Computed properties of RuPdGeSi (P4mm)

RuPdGeSi was built from RuPtGeSi (P4mm; itself made from RuSi by substitution) by replacing Pt by Pd.

Method
Structure relaxed by PBE in the program VASP. Relaxed separately: the machine-learned potential MACE-MPA-0.

Computing times, on virtual CPUs of a shared server
Method | k-points | Work | Runs | Total CPU time
PBE (VASP) | 12×12×6 | 5 cells of 4 atoms, relaxed | 28 | 24 min
revTPSS (VASP) | 12×12×6 | 5 cells of 4 atoms, fixed geometry | 18 | 48 min
MACE-MPA-0 | n/a | 5 cells of 4 atoms, relaxed, some with phonons and elastic constants | 129 | 0.7 min
This crystal was computed as one of a series. A total includes any relaxation, mostly from another method's geometry, and further runs for band edges, spin states, other properties or references, whose cells and meshes can differ.

A machine-learned potential finds that this structure, once disturbed, distorts and gains at least 90 meV per atom. The Fermi velocity is from interpolated bands, which at times puts it 10 to 20% too low. The density of states is a broadened average over interpolated bands, and can be 20% or more from the value at the Fermi level itself.

Structure
The crystal is tetragonal (P4mm). Its primitive cell in POSCAR format:
RuPdGeSi
1.0
2.9579 0 0
0 2.9579 0
0 0 6.5959
Si Ge Ru Pd
1 1 1 1
Direct
0.5 0.5 0.7652
0.5 0.5 0.2308
0 0 0.9705
0 0 0.5334

Properties
Property | PBE | MACE-MPA-0
Formation energy (eV/atom) | −0.325 | −0.358
Volume per atom (Å³) | 14.43 | 14.47
Density of states at E_F (states/eV per atom) | 0.38 | n/a
Mean Fermi velocity (10⁵ m/s) | 4.2 | n/a

It has no band gap in PBE.

Stability
At 0 K, MACE-MPA-0 finds it unstable, with imaginary vibration at the zone centre (down to 32i cm⁻¹).